Crystal record: Ca2Ni2Ga3 (C2/m)

The starting structure is a calculated one from the Alexandria database (agm002331166).

Method
VASP relaxed the cell in r2SCAN, with PBE PAW potentials (Ca_sv, Ni, Ga_d), a 450 eV cutoff, Gaussian smearing of 0.1 eV. A copy was also relaxed with the machine-learned potential MACE-MPA-0.

Computing times, on virtual CPUs of a shared Intel Xeon server
Method | k-points | One run
r2SCAN (VASP) | 10×10×6 | not given
r2SCAN (GPAW) | 10×10×6 | 13 min on 8 CPUs
MACE-MPA-0 | n/a | under 1 s on 1 CPU
One run is the wall time to compute the 7-atom cell from scratch, at fixed geometry with those k-points, plus any analysis of its bands, orbitals and charges, which differs between methods.

The properties listed below are for a state with no moment on Ni. The density of states is a broadened average over interpolated bands, and can be 20% or more from the value at the Fermi level itself.

Structure
The crystal is monoclinic (C2/m). Its primitive cell in POSCAR format:
Ca2Ni2Ga3
1.0
5.1891 -1.9851 -0.0312
5.1891 1.9851 -0.0312
-3.4877 0 6.212
Ca Ni Ga
2 2 3
Direct
0.3608 0.3608 0.2344
0.6392 0.6392 0.7656
0.3793 0.3793 0.8015
0.6207 0.6207 0.1985
0 0 0
0.1524 0.1524 0.4421
0.8476 0.8476 0.5579

Stability
At 0 K, MACE-MPA-0 finds no imaginary vibration in a supercell of 56 atoms.

Properties
Method | Formation energy (eV/atom) | Volume per atom (Å³) | Bulk modulus (GPa) | Density of states at E_F (states/eV per atom)
r2SCAN | −0.499 | 18.22 | n/a | 0.39
MACE-MPA-0 | −0.476 | 18.57 | 57 | n/a

It has no band gap in r2SCAN, and the states at the Fermi level are mainly Ni d and Ga p.